Relaxed structures: TiSi2O6

In TiSi2O6, every Ti atom was replaced by C, Sn or Hf. Each began in the structure of TiSi2O6, and the atoms and the lattice relaxed within its symmetry.

SnSi2O6 (C222), held on the lattice of TiSi2O6, relaxed in PBE (VASP):
{"group": "C222", "cell": {"a": 5.179, "b": 9.493, "c": 5.855}, "sites": [["O", "4g", 0, 0.2357, 0], ["O", "8l", 0.2393, 0.3914, 0.6828], ["Si", "4k", 0.25, 0.25, 0.8385], ["Sn", "2c", 0, 0.5, 0.5]]}
